Magnetic moments of MgTl2CrF7 (Ima2)

The starting structure is that of Na2MgAlF7 (Ima2), with Al replaced by Cr, and Na replaced by Tl.

VASP relaxed the atoms and the lattice in PBE+U, with PBE PAW potentials (F, Mg, Cr_pv, Tl_d), a 520 eV cutoff, Gaussian smearing of 0.05 eV, U = 3.7 eV on Cr d and 4×4×4 k-points along the computed cell's own vectors. r2SCAN was run once at that geometry, with no U, from the same starting spins. Its potential for Cr has the 3p shell in the core. The spins are collinear and spin–orbit coupling is left out, so no moment has an orbital part. An atom's moment is the part within a sphere round it, so the atoms' moments needn't add up to the cell's. In a test, such moments on V to Ni lay typically 0.2 to 0.4 μB from measured ordered moments. In a test, a search of spin orders like the one below ended with antiparallel spins for three in four known antiferromagnets, and with parallel ones for seven in eight ferromagnets.

Computing times, on virtual CPUs of a shared Intel Xeon server
Method | k-points | Work | Runs | Total CPU time
PBE+U (VASP) | 4×4×4 | 1 cell of 22 atoms, relaxed | 3 | 2.3 h
r2SCAN (VASP) | 4×4×4 | 1 cell of 22 atoms, fixed geometry | 1 | 2 h
A total includes any relaxation, mostly from another method's geometry, and further runs for band edges, spin states, other properties or references, whose cells and meshes can differ.

The PBE+U formation energy is against the pure elements, each relaxed by the same method but with no U on Cr. It includes the fitted corrections of Wang et al. (2021) that the Materials Project uses: −0.462 eV for each F and −1.999 eV for each Cr. In a test on known compounds, such values lay typically 0.05 eV per atom from measured enthalpies, and over 0.18 in one case of ten. It doesn't show whether the crystal is stable against other compounds.

The crystal is orthorhombic (Ima2). Its 22-atom cell in JSON:
{"lattice_angstrom": [[-5.3736, 4.2266, 3.8502], [5.3736, -4.2266, 3.8502], [5.3736, 4.2266, -3.8502]], "species": ["F", "F", "F", "F", "F", "F", "F", "F", "F", "F", "F", "F", "F", "F", "Mg", "Mg", "Cr", "Cr", "Tl", "Tl", "Tl", "Tl"], "fractional": [[0.5035, 0.9748, 0.2999], [0.6749, 0.2036, 0.7001], [0.6749, 0.4748, 0.9713], [0.5035, 0.7036, 0.0287], [0.1452, 0.6148, 0.3023], [0.3125, 0.8428, 0.6977], [0.3125, 0.1148, 0.9697], [0.1452, 0.3428, 0.0303], [0.0758, 0.6583, 0.9176], [0.7407, 0.1583, 0.0824], [0.6101, 0.4992, 0.286], [0.2131, 0.3241, 0.714], [0.2131, 0.9992, 0.389], [0.6101, 0.8241, 0.611], [0.9141, 0.4099, 0.0042], [0.4057, 0.9099, 0.9958], [0.4088, 0.4088, 0.0], [0.4088, 0.9088, 0.5], [0.8676, 0.919, 0.4486], [0.4704, 0.419, 0.5514], [0.9195, 0.9195, 0.0], [0.9195, 0.4195, 0.5]]}

Spin moments in μB, in the same order of atoms:
PBE+U: 0.00 0.00 0.00 0.00 0.00 0.00 0.00 0.00 0.00 0.00 0.00 0.00 0.00 0.00 0.00 0.00 2.91 2.91 0.00 0.00 0.00 0.00
r2SCAN: 0.01 0.01 0.01 0.01 0.01 0.01 0.01 0.01 0.00 0.00 0.01 0.01 0.01 0.01 0.00 0.00 2.87 2.87 0.00 0.00 0.00 0.00

Property | Method and value
Net spin moment of the 22-atom cell | PBE+U gives 6.00 μB, r2SCAN gives 6.01 μB
Formation energy | PBE+U gives −2.918 eV/atom
Volume | PBE+U gives 15.90 Å³ per atom

In PBE+U the state given has parallel spins, and a gap at the computed k-points. Its spins started with sizes of 4 μB on Cr. The crystal was first relaxed from a start with parallel spins, and one other pattern of signs was then tried at that geometry. The first state is the one given. The other had antiparallel spins that cancel, and lay within 1 meV per atom of Cr of it, above or below. So small a difference leaves the true order open. The relaxation kept the symmetry of the atoms and their starting spins. Any distortions of under 0.02 Å were then averaged out.